Crystal record: TiSiC2 (P63mc)

TiSiC2 was derived from HfSiC2 (P63mc; itself made from SiC by substitution) by replacing Hf by Ti.

How was it computed?
The DFT code relaxed the cell in PBEsol, with the DFT code's soft PAW datasets, plane waves to 420 eV, Gaussian smearing of 0.1 eV. That geometry also served for the hybrid HSEsol. A copy was also relaxed with the machine-learned potential PET-OMAD-S and r2SCAN.

Computing times, on virtual CPUs of a shared Intel Xeon (Granite Rapids) server
Method | k-points | One run
PBEsol | 13×13×4 | 50 s on 1 CPU
r2SCAN | 13×13×4 | 29 s on 1 CPU
HSEsol | 7×7×2 | 3.5 min on 1 CPU
PET-OMAD-S | n/a | under 1 s on 1 CPU
One run is the wall time to compute the 8-atom cell from scratch, at fixed geometry with those k-points, plus any analysis of its bands, orbitals and charges, which differs between methods.

The HSEsol k-mesh misses a band edge, which was reached by a step of 0.62 eV along the PBEsol bands. The formation energy's elemental references include diamond-cubic C.

Where are the atoms?
The crystal is hexagonal (P63mc). Its primitive cell in extended XYZ format, in Å:
8
Lattice="3.2217 0 0 -1.6108 2.79 0 0 0 10.2738" pbc="T T T"
C 1.611 0.93 7.763
C 0 1.86 2.626
C 0 0 5.021
C 0 0 10.157
Si 1.611 0.93 9.639
Si 0 1.86 4.502
Ti 0 0 7.126
Ti 0 0 1.989

Ti has 4 C at 1.97 to 2.11 Å; Si has 4 C at 1.88 to 1.93 Å.

What is known of its stability?
At 0 K, PBEsol finds no imaginary vibration at the zone centre.

What does the calculation predict?
Band gap (eV): PBEsol gives 0.97, HSEsol gives 1.62, r2SCAN gives 1.20
Formation energy (eV/atom): PBEsol gives −0.107, PET-OMAD-S gives −0.093, r2SCAN gives −0.256
Volume per atom (Å³): PBEsol gives 11.54, PET-OMAD-S gives 11.64, r2SCAN gives 11.68
Bulk modulus (GPa): PBEsol gives 187, PET-OMAD-S gives 181
Harmonic-mean electron mass (m_e): r2SCAN gives 0.411
Harmonic-mean hole mass (m_e): r2SCAN gives 0.69

In PBEsol the gap is nearly direct; the valence edge is mainly C p; the conduction edge is mainly Ti d.